Relaxed structures from a DFT study of interstitial Ni in AlF3 (R-3c)

They can include metastable forms and reference structures, such as a clean host or a free molecule. Learned potentials proposed many of the starting structures, and made any amorphous part.

A periodic cell (16 Al, 48 F and 1 Ni atoms, charge -2), relaxed in HSE06:
65
Lattice="-4.884 -8.4593 0 -9.768 0 0 -4.884 -2.8198 -8.323" pbc="T T T"
Al -12.171 -7.101 -8.322
F -11.049 -8.159 -7.415
F -8.686 -3.97 -7.38
F -6.32 -3.235 -7.411
F -9.302 -9.997 -7.28
F -14.168 -9.94 -7.302
F -15.935 -8.192 -7.349
F -8.604 -7.584 -7.26
F -6.869 -5.755 -7.25
F -13.593 -3.955 -7.302
F -11.116 -3.272 -7.299
F -13.509 -7.43 -7.156
F -11.734 -5.714 -7.243
Al -9.73 -8.584 -6.27
Al -7.272 -4.292 -6.294
Al -14.55 -8.524 -6.226
Al -12.203 -4.317 -6.22
F -5.761 -4.501 -5.419
F -7.737 -2.822 -5.389
F -15.64 -9.613 -5.304
F -10.864 -9.536 -5.327
F -10.157 -7.116 -5.343
F -8.396 -5.304 -5.28
F -13.176 -8.908 -5.182
F -8.357 -8.948 -5.154
F -15.035 -7.142 -5.23
F -13.239 -5.356 -5.181
F -10.78 -4.663 -5.188
F -12.578 -2.878 -5.211
Al -9.77 -5.803 -4.192
Al -12.087 -1.478 -4.162
Al -7.329 -1.63 -4.081
Al -4.987 -5.727 -4.045
F -5.753 -2.318 -3.397
F -11.267 -6.211 -3.266
F -6.743 -8.521 -3.2
F -8.875 -6.974 -3.215
F -11.036 -2.597 -3.232
F -11.754 -8.639 -3.074
F -13.626 -6.855 -3.104
Ni -6.833 -5.024 -3.125
F -4.133 -4.248 -3.066
F -7.73 -3.261 -3.083
F -8.939 -1.455 -3.136
F -9.589 -4.522 -2.996
F -3.527 -1.795 -2.925
Al -7.171 -6.998 -2.248
Al -9.588 -2.88 -2.175
Al -12.193 -7.18 -2.116
Al -4.708 -2.877 -2.102
F -8.253 -8.109 -1.107
F -10.742 -7.455 -1.062
F -5.814 -7.455 -1.054
F -12.525 -5.721 -1.078
F -10.759 -3.864 -1.054
F -5.89 -3.778 -1.051
F -10.157 -1.494 -1.067
F -5.203 -1.43 -1.105
F -13.151 -8.204 -1.007
F -7.872 -5.684 -0.879
F -3.438 -3.244 -0.899
F -8.403 -3.166 -0.843
Al -4.785 -0.037 -0.064
Al -12.107 -4.326 -0.012
Al -9.745 -0.095 -0.048

A periodic cell (16 Al, 48 F and 1 Ni atoms, charge +4), relaxed in HSE06:
65
Lattice="-4.884 -8.4593 0 -9.768 0 0 -4.884 -2.8198 -8.323" pbc="T T T"
F -8.948 -7.09 -7.368
F -11.438 -5.631 -7.369
F -8.934 -4.204 -7.369
F -14.174 -9.885 -7.268
F -9.369 -9.827 -7.301
F -16.132 -8.168 -7.27
F -13.665 -7.332 -7.27
F -13.599 -3.899 -7.301
F -6.352 -3.2 -7.303
F -11.271 -8.17 -7.162
F -6.835 -5.674 -7.162
F -11.215 -3.08 -7.163
Al -14.657 -8.461 -6.281
Al -9.723 -8.414 -6.295
Al -12.199 -4.296 -6.294
Al -7.397 -4.212 -6.295
F -8.269 -8.783 -5.298
F -13.246 -5.373 -5.299
F -7.804 -2.767 -5.299
F -15.626 -9.589 -5.24
F -13.195 -8.735 -5.241
F -15.15 -7.057 -5.243
F -10.159 -7.107 -5.181
F -8.309 -5.241 -5.179
F -10.849 -4.573 -5.18
F -10.575 -9.868 -5.085
F -5.708 -4.221 -5.084
F -13.035 -2.833 -5.083
Al -12.38 -9.832 -4.165
Al -16.982 -9.748 -4.164
Al -14.608 -5.805 -4.165
Ni -4.891 -2.818 -4.189
Al -9.773 -5.641 -4.117
F -4.314 -4.15 -3.23
F -6.33 -2.658 -3.227
F -4.026 -1.658 -3.228
F -11.775 -8.531 -3.138
F -6.892 -8.425 -3.119
F -13.624 -6.746 -3.121
F -8.735 -6.71 -3.136
F -11.218 -6.006 -3.137
F -6.27 -5.93 -3.138
F -9.368 -4.209 -3.134
F -11.274 -2.464 -3.138
F -8.804 -1.756 -3.122
Al -7.342 -7.053 -2.074
Al -12.211 -7.04 -2.074
Al -9.766 -2.83 -2.073
F -8.389 -8.177 -1.039
F -13.213 -8.1 -1.041
F -5.923 -7.392 -1.042
F -10.805 -7.298 -1.034
F -7.821 -5.705 -1.035
F -12.661 -5.571 -1.041
F -10.693 -3.917 -1.031
F -8.269 -3.174 -1.038
F -10.181 -1.431 -1.043
F -5.844 -4.029 -0.907
F -3.366 -3.044 -0.907
F -5.456 -1.39 -0.906
Al -14.657 -8.46 -0.051
Al -4.889 -2.822 -0.095
Al -9.851 -8.328 -0.033
Al -7.406 -4.365 -0.034
Al -12.064 -4.23 -0.033

A periodic cell (16 Al, 48 F and 1 Ni atoms, charge +4), relaxed in DD-RSH-CAM:
65
Lattice="-4.884 -8.4593 0 -9.768 0 0 -4.884 -2.8198 -8.323" pbc="T T T"
F -8.953 -7.121 -7.373
F -11.462 -5.611 -7.372
F -8.904 -4.193 -7.372
F -14.265 -9.886 -7.262
F -9.461 -9.818 -7.319
F -16.087 -8.09 -7.262
F -13.62 -7.409 -7.263
F -13.546 -3.824 -7.319
F -6.313 -3.284 -7.321
F -11.245 -8.101 -7.128
F -6.908 -5.687 -7.127
F -11.168 -3.136 -7.128
Al -14.657 -8.461 -6.269
Al -9.716 -8.409 -6.305
Al -12.198 -4.306 -6.305
Al -7.405 -4.209 -6.305
F -8.298 -8.847 -5.333
F -13.286 -5.315 -5.333
F -7.734 -2.76 -5.334
F -15.681 -9.51 -5.239
F -13.235 -8.823 -5.239
F -10.062 -7.113 -5.171
F -15.054 -7.048 -5.24
F -8.352 -5.155 -5.169
F -10.903 -4.653 -5.17
F -10.542 -9.904 -5.077
F -5.696 -4.176 -5.079
F -13.079 -2.842 -5.079
Al -12.382 -9.864 -4.167
Al -17.01 -9.731 -4.167
Al -14.579 -5.788 -4.167
Ni -4.889 -2.823 -4.204
Al -9.773 -5.641 -4.118
F -4.346 -4.132 -3.28
F -6.295 -2.638 -3.281
F -4.027 -1.696 -3.28
F -11.86 -8.556 -3.147
F -7.014 -8.405 -3.138
F -13.547 -6.651 -3.139
F -8.676 -6.596 -3.124
F -11.149 -6.115 -3.125
F -6.206 -5.991 -3.147
F -9.496 -4.215 -3.122
F -11.254 -2.378 -3.147
F -8.761 -1.87 -3.14
Al -12.209 -7.043 -2.075
Al -7.341 -7.049 -2.074
Al -9.77 -2.831 -2.074
F -13.276 -8.006 -1.059
F -5.973 -7.493 -1.06
F -10.068 -1.423 -1.061
F -8.446 -8.093 -1.032
F -10.875 -7.401 -1.014
F -7.696 -5.714 -1.014
F -12.56 -5.563 -1.034
F -10.747 -3.805 -1.012
F -8.312 -3.265 -1.033
F -5.857 -3.984 -0.858
F -3.398 -3.077 -0.858
F -5.413 -1.4 -0.859
Al -14.657 -8.461 -0.059
Al -4.89 -2.82 -0.059
Al -9.86 -8.337 -0.019
Al -7.394 -4.368 -0.019
Al -12.066 -4.218 -0.019

A periodic cell (16 Al, 48 F and 1 Ni atoms, charge +3, net moment 3 μB), relaxed in DD-RSH-CAM:
65
Lattice="-4.884 -8.4593 0 -9.768 0 0 -4.884 -2.8198 -8.323" pbc="T T T"
F -8.978 -7.13 -7.366
F -11.472 -5.596 -7.351
F -8.886 -4.21 -7.361
F -14.265 -9.88 -7.268
F -9.485 -9.822 -7.305
F -16.081 -8.103 -7.285
F -13.636 -7.408 -7.269
F -13.536 -3.811 -7.321
F -6.295 -3.317 -7.321
F -11.266 -8.078 -7.139
F -6.924 -5.724 -7.144
F -11.152 -3.14 -7.126
Al -14.665 -8.462 -6.258
Al -12.206 -4.262 -6.257
Al -9.782 -8.438 -6.247
Al -7.326 -4.26 -6.239
F -8.296 -8.822 -5.356
F -13.279 -5.341 -5.369
F -7.719 -2.768 -5.364
F -15.695 -9.509 -5.242
F -13.248 -8.825 -5.235
F -15.066 -7.061 -5.23
F -10.083 -7.082 -5.166
F -8.37 -5.176 -5.159
F -10.642 -9.684 -5.128
F -10.897 -4.64 -5.147
F -5.815 -4.387 -5.14
F -12.976 -2.866 -5.105
Al -12.33 -9.856 -4.189
Al -14.607 -5.768 -4.163
Ni -4.844 -2.81 -4.214
Al -7.25 -9.71 -4.143
Al -9.777 -5.64 -4.107
F -4.37 -4.284 -3.305
F -6.32 -2.57 -3.343
F -3.877 -1.599 -3.287
F -13.568 -6.712 -3.168
F -8.738 -1.863 -3.159
F -11.871 -8.535 -3.125
F -6.929 -8.367 -3.147
F -8.695 -6.618 -3.111
F -11.159 -6.099 -3.113
F -6.232 -6.014 -3.115
F -9.474 -4.223 -3.107
F -11.201 -2.359 -3.144
Al -12.225 -7.054 -2.089
Al -7.333 -7.042 -2.073
Al -9.76 -2.813 -2.091
F -10.055 -1.412 -1.065
F -8.439 -8.092 -1.032
F -13.285 -7.994 -1.044
F -5.985 -7.486 -1.025
F -10.879 -7.419 -1.016
F -7.705 -5.699 -1.014
F -12.568 -5.574 -1.045
F -10.758 -3.793 -1.028
F -8.318 -3.249 -1.028
F -5.872 -3.959 -0.855
F -3.41 -3.101 -0.865
F -5.397 -1.407 -0.85
Al -14.659 -8.458 -0.043
Al -9.849 -8.348 -0.013
Al -7.399 -4.347 -0.012
Al -12.075 -4.232 -0.03
Al -4.881 -2.824 -0.026

A periodic cell (16 Al, 48 F and 1 Ni atoms, charge +2, net moment 2 μB), relaxed in DD-RSH-CAM:
65
Lattice="-4.884 -8.4593 0 -9.768 0 0 -4.884 -2.8198 -8.323" pbc="T T T"
Al -12.21 -7.049 -8.295
F -14.353 -9.893 -7.261
F -9.467 -9.859 -7.303
F -16.017 -8.024 -7.303
F -11.127 -8.006 -7.289
F -13.584 -7.511 -7.293
F -8.678 -7.484 -7.264
F -6.98 -5.654 -7.294
F -11.926 -5.631 -7.29
F -13.602 -3.772 -7.261
F -8.734 -3.819 -7.295
F -11.152 -3.267 -7.306
F -6.268 -3.219 -7.297
Al -7.327 -4.23 -6.406
Al -14.672 -8.463 -6.262
Al -9.756 -8.474 -6.262
Al -12.204 -4.211 -6.262
F -15.731 -9.39 -5.195
F -10.861 -9.445 -5.208
F -13.3 -8.885 -5.201
F -8.422 -8.929 -5.197
F -10.073 -7.074 -5.201
F -14.96 -7.019 -5.21
F -13.255 -5.186 -5.198
F -10.81 -4.683 -5.209
F -12.476 -2.829 -5.196
F -8.327 -5.188 -5.139
F -5.994 -4.615 -5.139
F -7.656 -2.881 -5.139
Al -17.094 -9.869 -4.175
Al -12.227 -9.76 -4.172
Al -14.55 -5.68 -4.172
Al -9.854 -5.707 -4.172
Ni -7.327 -4.23 -3.657
F -11.868 -8.454 -3.096
F -7.049 -8.439 -3.129
F -13.598 -6.646 -3.097
F -8.703 -6.566 -3.117
F -11.168 -6.051 -3.099
F -6.337 -5.958 -3.149
F -4.616 -4.253 -3.117
F -9.32 -4.223 -3.147
F -6.326 -2.509 -3.147
F -11.112 -2.367 -3.128
F -8.663 -1.871 -3.119
F -3.823 -1.884 -3.131
Al -7.352 -7.1 -2.039
Al -12.21 -7.049 -2.04
Al -9.799 -2.771 -2.039
Al -4.827 -2.817 -2.039
F -5.934 -7.485 -1.079
F -7.61 -5.621 -1.083
F -10.84 -3.807 -1.078
F -5.976 -3.781 -1.08
F -8.388 -3.287 -1.084
F -5.203 -1.396 -1.079
F -13.259 -8.037 -1.037
F -8.405 -8.026 -1.013
F -10.828 -7.463 -1.04
F -12.541 -5.645 -1.041
F -3.497 -3.265 -1.016
F -10.073 -1.395 -1.015
Al -14.626 -8.435 -0.006
Al -9.803 -8.448 -0.006
Al -12.203 -4.265 -0.006

A periodic cell (16 Al, 48 F and 1 Ni atoms, charge +1, net moment 1 μB), relaxed in DD-RSH-CAM:
65
Lattice="-4.884 -8.4593 0 -9.768 0 0 -4.884 -2.8198 -8.323" pbc="T T T"
Al -12.217 -7.061 -8.295
Al -14.645 -2.824 -8.315
F -14.368 -9.887 -7.287
F -9.481 -9.883 -7.285
F -16.025 -8.019 -7.289
F -11.138 -8.019 -7.286
F -13.584 -7.525 -7.293
F -8.703 -7.517 -7.291
F -7.049 -5.658 -7.287
F -11.93 -5.646 -7.297
F -13.584 -3.792 -7.288
F -8.7 -3.787 -7.291
F -11.144 -3.284 -7.294
F -6.25 -3.286 -7.281
Al -14.668 -8.482 -6.256
Al -9.768 -8.481 -6.255
Al -12.215 -4.227 -6.263
Al -7.33 -4.243 -6.283
F -15.736 -9.424 -5.204
F -10.85 -9.426 -5.204
F -13.299 -8.926 -5.21
F -8.411 -8.924 -5.211
F -14.935 -7.067 -5.21
F -10.062 -7.074 -5.208
F -13.274 -5.196 -5.221
F -8.416 -5.177 -5.193
F -10.856 -4.702 -5.219
F -5.982 -4.72 -5.186
F -12.502 -2.834 -5.209
F -7.609 -2.845 -5.191
Al -12.222 -9.846 -4.182
Al -14.597 -5.675 -4.193
Al -9.821 -5.677 -4.196
Al -12.224 -1.421 -4.186
F -11.921 -8.48 -3.117
F -7.058 -8.466 -3.135
F -13.556 -6.612 -3.135
F -8.657 -6.536 -3.127
F -11.127 -6.115 -3.121
F -6.222 -6.105 -3.109
Ni -7.395 -4.349 -3.128
F -9.5 -4.211 -3.147
F -4.625 -4.249 -3.131
F -11.157 -2.358 -3.118
F -6.277 -2.413 -3.127
F -8.692 -1.899 -3.124
F -3.825 -1.877 -3.14
Al -12.21 -7.068 -2.069
Al -7.33 -7.115 -2.059
Al -9.824 -2.79 -2.062
Al -4.857 -2.819 -2.073
F -12.501 -5.652 -1.051
F -7.598 -5.649 -1.062
F -5.982 -3.783 -1.063
F -8.419 -3.313 -1.07
F -5.177 -1.422 -1.051
F -13.295 -8.016 -1.045
F -8.418 -8.023 -1.046
F -10.846 -7.517 -1.045
F -5.967 -7.525 -1.037
F -10.859 -3.781 -1.045
F -3.519 -3.293 -1.046
F -10.07 -1.407 -1.033
Al -12.219 -4.256 0.001
Al -4.901 -0.012 0

A periodic cell (16 Al and 48 F atoms), relaxed in DD-RSH-CAM:
64
Lattice="-4.884 -8.4593 0 -9.768 0 0 -4.884 -2.8198 -8.323" pbc="T T T"
F -14.356 -9.878 -7.285
F -9.481 -9.889 -7.271
F -15.98 -7.994 -7.3
F -11.099 -8.002 -7.302
F -13.537 -7.529 -7.259
F -8.658 -7.54 -7.271
F -7.04 -5.652 -7.28
F -11.911 -5.648 -7.282
F -13.562 -3.785 -7.286
F -8.678 -3.777 -7.283
F -11.119 -3.288 -7.28
F -6.237 -3.303 -7.292
Al -14.641 -8.471 -6.241
Al -9.759 -8.471 -6.241
Al -12.199 -4.239 -6.242
Al -7.317 -4.24 -6.242
F -15.745 -9.41 -5.222
F -10.857 -9.397 -5.211
F -13.302 -8.943 -5.183
F -8.416 -8.937 -5.181
F -14.922 -7.059 -5.2
F -10.035 -7.053 -5.211
F -13.279 -5.191 -5.204
F -8.396 -5.182 -5.197
F -10.84 -4.697 -5.197
F -5.953 -4.701 -5.204
F -12.49 -2.832 -5.199
F -7.586 -2.827 -5.207
Al -14.642 -5.648 -4.161
Al -9.756 -5.649 -4.161
Al -12.2 -1.421 -4.16
Al -7.316 -1.42 -4.161
F -11.925 -8.472 -3.116
F -7.027 -8.468 -3.121
F -13.561 -6.595 -3.119
F -8.678 -6.604 -3.124
F -11.119 -6.121 -3.129
F -6.234 -6.11 -3.119
F -9.483 -4.249 -3.108
F -4.589 -4.235 -3.126
F -11.098 -2.363 -3.142
F -6.208 -2.352 -3.14
F -8.656 -1.899 -3.11
F -3.771 -1.889 -3.097
Al -12.198 -7.059 -2.08
Al -7.315 -7.057 -2.08
Al -9.755 -2.827 -2.082
Al -4.875 -2.83 -2.079
F -10.858 -3.757 -1.052
F -5.973 -3.771 -1.059
F -10.036 -1.411 -1.053
F -13.281 -7.997 -1.034
F -8.395 -8.011 -1.043
F -10.834 -7.522 -1.045
F -5.955 -7.517 -1.036
F -7.604 -5.651 -1.037
F -12.474 -5.646 -1.045
F -8.418 -3.3 -1.018
F -3.533 -3.303 -1.023
F -5.156 -1.42 -1.039
Al -12.199 -4.239 0.001
Al -7.314 -4.239 0
Al -9.758 -0.012 0
Al -4.873 -0.01 0

A periodic cell (16 Al, 48 F and 1 Ni atoms, charge +3, net moment 3 μB), relaxed in HSE06:
65
Lattice="-4.884 -8.4593 0 -9.768 0 0 -4.884 -2.8198 -8.323" pbc="T T T"
F -8.987 -7.097 -7.357
F -11.432 -5.594 -7.353
F -8.905 -4.236 -7.356
F -14.169 -9.876 -7.284
F -9.393 -9.829 -7.291
F -16.125 -8.177 -7.285
F -13.675 -7.331 -7.285
F -13.589 -3.88 -7.296
F -6.338 -3.224 -7.295
F -11.293 -8.141 -7.182
F -6.85 -5.71 -7.18
F -11.179 -3.076 -7.179
Al -14.657 -8.461 -6.275
Al -9.791 -8.443 -6.24
Al -7.337 -4.255 -6.238
Al -12.194 -4.225 -6.239
F -8.272 -8.763 -5.324
F -13.23 -5.38 -5.325
F -7.817 -2.778 -5.328
F -15.629 -9.581 -5.249
F -13.199 -8.741 -5.249
F -15.143 -7.059 -5.249
F -10.188 -7.081 -5.168
F -8.317 -5.28 -5.167
F -10.816 -4.561 -5.167
F -10.648 -9.723 -5.118
F -5.796 -4.36 -5.119
F -12.88 -2.839 -5.118
Al -16.994 -9.752 -4.164
Al -12.365 -9.839 -4.167
Al -14.61 -5.789 -4.165
Al -9.774 -5.641 -4.109
Ni -4.887 -2.823 -4.11
F -4.297 -4.302 -3.243
F -6.463 -2.594 -3.247
F -8.85 -1.716 -3.152
F -3.899 -1.57 -3.243
F -11.789 -8.51 -3.128
F -6.832 -8.401 -3.145
F -13.635 -6.807 -3.149
F -8.745 -6.725 -3.124
F -11.226 -5.991 -3.125
F -6.282 -5.953 -3.127
F -9.35 -4.21 -3.124
F -11.25 -2.462 -3.13
Al -12.226 -7.053 -2.088
Al -7.326 -7.057 -2.085
Al -9.768 -2.811 -2.09
F -8.365 -8.171 -1.036
F -13.217 -8.095 -1.027
F -5.927 -7.393 -1.024
F -10.804 -7.312 -1.046
F -7.811 -5.694 -1.046
F -12.669 -5.595 -1.039
F -10.703 -3.91 -1.047
F -8.286 -3.154 -1.037
F -10.179 -1.429 -1.032
F -5.859 -3.99 -0.907
F -3.39 -3.08 -0.904
F -5.414 -1.394 -0.904
Al -14.657 -8.461 -0.034
Al -9.832 -8.332 -0.042
Al -7.411 -4.341 -0.043
Al -12.073 -4.248 -0.044
Al -4.89 -2.823 -0.04

A periodic cell (16 Al, 48 F and 1 Ni atoms), relaxed in HSE06:
65
Lattice="-4.884 -8.4593 0 -9.768 0 0 -4.884 -2.8198 -8.323" pbc="T T T"
Al -12.226 -7.06 -8.299
F -6.872 -5.618 -7.36
F -14.246 -9.866 -7.284
F -9.346 -9.852 -7.299
F -16.068 -8.097 -7.292
F -11.182 -8.101 -7.285
F -8.743 -7.405 -7.295
F -11.786 -5.625 -7.313
F -8.744 -3.868 -7.303
F -13.611 -3.847 -7.288
F -11.18 -3.154 -7.27
F -6.297 -3.149 -7.262
F -13.634 -7.362 -7.221
Al -9.769 -8.463 -6.254
Al -7.324 -4.251 -6.281
Al -14.659 -8.464 -6.242
Al -12.175 -4.222 -6.248
F -8.414 -5.421 -5.45
F -15.675 -9.518 -5.208
F -10.791 -9.545 -5.23
F -13.232 -8.828 -5.205
F -8.348 -8.814 -5.219
F -15.057 -7.062 -5.18
F -10.246 -7.086 -5.232
F -13.196 -5.299 -5.243
F -10.768 -4.624 -5.204
F -5.886 -4.623 -5.242
F -7.742 -2.854 -5.193
F -12.598 -2.828 -5.181
Al -12.208 -9.863 -4.174
Al -7.337 -9.846 -4.163
Al -9.711 -5.737 -4.18
Al -14.58 -5.638 -4.202
F -13.578 -6.685 -3.157
F -4.452 -4.207 -3.16
F -9.445 -4.099 -3.187
F -11.781 -8.455 -3.137
F -6.894 -8.428 -3.142
F -8.947 -7.064 -3.123
F -11.163 -5.966 -3.114
F -6.186 -5.995 -3.069
Ni -7.642 -4.748 -3.135
F -6.3 -2.453 -3.134
F -11.219 -2.404 -3.088
F -8.738 -1.729 -3.09
F -3.875 -1.74 -3.116
Al -7.426 -7.072 -2.071
Al -12.178 -7.045 -2.093
Al -4.885 -2.814 -2.084
Al -9.806 -2.749 -2.05
F -13.236 -8.086 -1.065
F -12.609 -5.638 -1.054
F -10.802 -3.873 -1.073
F -5.932 -3.903 -1.069
F -8.331 -8.196 -1.017
F -10.778 -7.404 -1.034
F -5.936 -7.407 -1.047
F -8.387 -3.187 -1.015
F -3.48 -3.182 -1.045
F -10.193 -1.382 -1.009
F -5.322 -1.427 -1.031
F -7.801 -5.766 -0.832
Al -4.884 -8.426 0
Al -12.209 -4.233 -0.013
Al -4.887 -0.006 0

A periodic cell (16 Al, 48 F and 1 Ni atoms, charge -2), relaxed in HSE06:
65
Lattice="-4.884 -8.4593 0 -9.768 0 0 -4.884 -2.8198 -8.323" pbc="T T T"
F -15.923 -8.192 -7.356
F -11.038 -8.143 -7.425
F -8.694 -3.979 -7.384
F -6.33 -3.242 -7.426
F -9.319 -10.006 -7.259
F -14.165 -9.939 -7.302
F -11.744 -5.702 -7.257
F -13.598 -3.962 -7.305
F -11.121 -3.267 -7.294
F -8.595 -7.606 -7.248
F -13.501 -7.431 -7.152
F -6.879 -5.765 -7.243
Al -9.74 -8.578 -6.262
Al -7.273 -4.288 -6.301
Al -14.549 -8.528 -6.223
Al -12.207 -4.312 -6.218
F -10.148 -7.093 -5.354
F -5.764 -4.493 -5.426
F -7.732 -2.8 -5.436
F -15.659 -9.614 -5.315
F -10.889 -9.502 -5.328
F -8.396 -5.277 -5.267
F -13.205 -8.92 -5.151
F -15.038 -7.141 -5.229
F -13.236 -5.36 -5.182
F -10.787 -4.657 -5.18
F -12.598 -2.876 -5.209
F -8.379 -8.95 -5.13
Al -9.766 -5.793 -4.187
Al -12.096 -1.48 -4.164
Al -7.32 -1.661 -4.075
Al -4.981 -5.726 -4.049
F -5.688 -2.278 -3.417
F -11.254 -6.207 -3.253
F -6.724 -8.526 -3.202
F -8.87 -6.967 -3.218
F -7.645 -3.258 -3.156
F -11.051 -2.615 -3.249
F -11.778 -8.655 -3.06
F -13.623 -6.856 -3.106
Ni -6.812 -5.048 -3.125
F -4.126 -4.244 -3.063
F -8.945 -1.505 -3.108
F -9.55 -4.502 -2.991
F -3.493 -1.788 -2.888
Al -7.162 -7.016 -2.245
Al -9.645 -2.876 -2.154
Al -12.193 -7.185 -2.115
Al -4.696 -2.87 -2.102
F -8.249 -8.11 -1.105
F -10.742 -7.46 -1.064
F -5.805 -7.453 -1.055
F -12.527 -5.728 -1.076
F -10.779 -3.868 -1.056
F -5.904 -3.763 -1.069
F -10.176 -1.495 -1.058
F -5.207 -1.428 -1.1
F -13.155 -8.203 -0.998
F -7.869 -5.674 -0.885
F -3.456 -3.259 -0.876
F -8.4 -3.175 -0.892
Al -4.786 -0.037 -0.063
Al -12.116 -4.336 -0.002
Al -7.288 -4.277 -0.005
Al -9.748 -0.095 -0.039

A periodic cell (16 Al, 48 F and 1 Ni atoms, charge -1, net moment 1 μB), relaxed in HSE06:
65
Lattice="-4.884 -8.4593 0 -9.768 0 0 -4.884 -2.8198 -8.323" pbc="T T T"
Al -17.026 -7.109 -8.32
F -11.075 -8.159 -7.37
F -6.304 -3.198 -7.402
F -9.26 -9.962 -7.271
F -14.199 -9.931 -7.302
F -15.991 -8.163 -7.31
F -13.524 -7.477 -7.258
F -8.653 -7.491 -7.265
F -11.756 -5.7 -7.28
F -6.9 -5.698 -7.262
F -13.617 -3.965 -7.279
F -8.716 -3.924 -7.313
F -11.164 -3.224 -7.324
Al -14.567 -8.515 -6.258
Al -9.71 -8.533 -6.273
Al -12.186 -4.286 -6.259
Al -7.273 -4.231 -6.302
F -5.785 -4.497 -5.382
F -10.79 -9.54 -5.315
F -14.932 -7.097 -5.28
F -10.185 -7.092 -5.304
F -10.766 -4.626 -5.252
F -7.693 -2.809 -5.31
F -15.627 -9.557 -5.247
F -13.184 -8.888 -5.196
F -8.326 -8.872 -5.162
F -13.17 -5.337 -5.172
F -8.391 -5.269 -5.24
F -12.565 -2.855 -5.229
Al -9.861 -5.745 -4.181
Al -12.12 -1.463 -4.162
Al -7.258 -1.497 -4.17
Al -14.589 -5.728 -4.096
Ni -6.96 -5.545 -3.612
F -11.792 -8.494 -3.158
F -11.337 -6.074 -3.231
F -11.068 -2.513 -3.173
F -5.952 -2.208 -3.231
F -6.812 -8.569 -3.094
F -8.955 -6.849 -3.147
F -9.628 -4.395 -3.074
F -4.317 -4.248 -3.115
F -8.679 -1.802 -3.123
F -13.642 -6.825 -3.05
F -7.397 -3.894 -3.025
F -3.653 -1.833 -3.028
Al -12.181 -7.133 -2.083
Al -7.178 -7.104 -2.076
Al -9.667 -2.905 -2.107
Al -4.789 -2.868 -2.091
F -8.255 -8.158 -1.052
F -10.715 -7.442 -1.086
F -10.111 -1.45 -1.09
F -13.114 -8.21 -0.999
F -5.762 -7.425 -1.021
F -12.548 -5.71 -1.033
F -10.753 -3.876 -1.01
F -5.831 -3.866 -1.028
F -3.414 -3.239 -0.99
F -5.207 -1.454 -1.035
F -7.74 -5.74 -0.937
F -8.373 -3.19 -0.915
Al -7.265 -4.284 -0.04
Al -9.697 -0.076 -0.018
Al -4.825 -0.039 -0.036

A periodic cell (16 Al, 48 F and 1 Ni atoms, charge +1, net moment 1 μB), relaxed in HSE06:
65
Lattice="-4.884 -8.4593 0 -9.768 0 0 -4.884 -2.8198 -8.323" pbc="T T T"
Al -14.671 -11.258 -8.32
Al -9.772 -11.257 -8.321
Al -7.331 -7.055 -8.309
Al -12.215 -7.038 -8.293
F -14.239 -9.852 -7.29
F -9.342 -9.855 -7.298
F -16.1 -8.117 -7.28
F -11.198 -8.113 -7.304
F -13.655 -7.38 -7.29
F -8.77 -7.371 -7.289
F -11.806 -5.621 -7.294
F -6.912 -5.639 -7.275
F -13.655 -3.875 -7.287
F -8.768 -3.867 -7.285
F -11.211 -3.143 -7.289
F -6.321 -3.146 -7.288
Al -9.763 -8.459 -6.269
Al -14.671 -8.446 -6.257
Al -12.221 -4.204 -6.258
Al -7.336 -4.221 -6.285
F -15.662 -9.515 -5.208
F -10.788 -9.512 -5.229
F -13.24 -8.769 -5.211
F -8.348 -8.787 -5.212
F -10.22 -7.067 -5.227
F -15.078 -7.035 -5.207
F -13.215 -5.283 -5.212
F -8.373 -5.268 -5.202
F -10.797 -4.57 -5.214
F -5.911 -4.573 -5.202
F -12.634 -2.805 -5.206
F -7.727 -2.802 -5.201
Al -12.215 -9.789 -4.207
Al -7.326 -9.849 -4.188
Al -9.841 -5.686 -4.204
Al -14.613 -5.642 -4.188
F -6.242 -2.426 -3.157
F -11.812 -8.449 -3.123
F -6.906 -8.437 -3.141
F -13.662 -6.699 -3.115
F -8.759 -6.68 -3.136
F -11.235 -5.996 -3.141
F -6.331 -5.954 -3.127
F -9.433 -4.267 -3.099
F -4.488 -4.215 -3.119
Ni -7.401 -4.1 -3.129
F -11.2 -2.455 -3.132
F -8.719 -1.82 -3.127
F -3.844 -1.729 -3.114
Al -7.345 -7.085 -2.067
Al -12.229 -7.041 -2.067
Al -4.809 -2.781 -2.051
Al -9.837 -2.777 -2.048
F -7.737 -5.629 -1.052
F -5.905 -3.843 -1.054
F -8.364 -3.17 -1.055
F -13.234 -8.114 -1.047
F -8.354 -8.117 -1.043
F -10.791 -7.381 -1.049
F -5.906 -7.38 -1.049
F -12.639 -5.625 -1.043
F -10.79 -3.875 -1.026
F -3.424 -3.143 -1.027
F -10.207 -1.379 -1.043
F -5.298 -1.395 -1.041
